Crystal record: Co3PtNiSi5 (P4mm)

The starting structure is that of CoSi (Pm-3m), with 1/5 of the Co replaced by Pt and 1/5 of the Co replaced by Ni in one ordered arrangement.

We optimised the atoms and lattice with plane-wave PBE in our DFT code, keeping the symmetry. We then ran r2SCAN (our DFT code) on the result. For comparison we relaxed it with the machine-learned potential PET-OMat-S.

Computing times, on virtual CPUs of a shared Intel Xeon (Granite Rapids) server
Method | k-points | One run
PBE (our DFT code) | 11×11×2 | 4.3 min on 1 CPU
r2SCAN (our DFT code) | 11×11×2 | 3.3 min on 2 CPUs
PET-OMat-S | n/a | under 1 s on 1 CPU
One run is the wall time to compute the 10-atom cell from scratch, at fixed geometry with those k-points, plus any analysis of its bands, orbitals and charges, which differs between methods.

A machine-learned potential finds that this structure, once disturbed, distorts and gains at least 85 meV per atom. The density of states is a broadened average over interpolated bands, and can be 20% or more from the value at the Fermi level itself. The spins were started parallel, and another order may lie lower.

The crystal is tetragonal (P4mm). Its primitive cell in extended XYZ format, in Å:
10
Lattice="2.8047 0 0 0 2.8047 0 0 0 14.8148" pbc="T T T"
Si 1.402 1.402 1.292
Si 1.402 1.402 4.094
Si 1.402 1.402 7.715
Si 1.402 1.402 10.608
Si 1.402 1.402 13.341
Co 0 0 14.72
Co 0 0 2.664
Co 0 0 11.946
Ni 0 0 9.18
Pt 0 0 5.922

Method | Formation energy (eV/atom) | Spin moment per atom (μB) | Volume per atom (Å³) | Density of states at E_F (states/eV per atom)
PBE | −0.320 | 0.16 | 11.65 | 0.64
PET-OMat-S | −0.328 | n/a | 11.64 | n/a
r2SCAN | n/a | 0.26 | n/a | 0.29

It has no band gap in PBE, and the states at the Fermi level are mainly Co d. Local-orbital PBE in the program CP2K has no result, as it didn't converge within the allowed steps.

At 0 K, PET-OMat-S finds it unstable, with imaginary vibration at the zone centre (down to 59i cm⁻¹).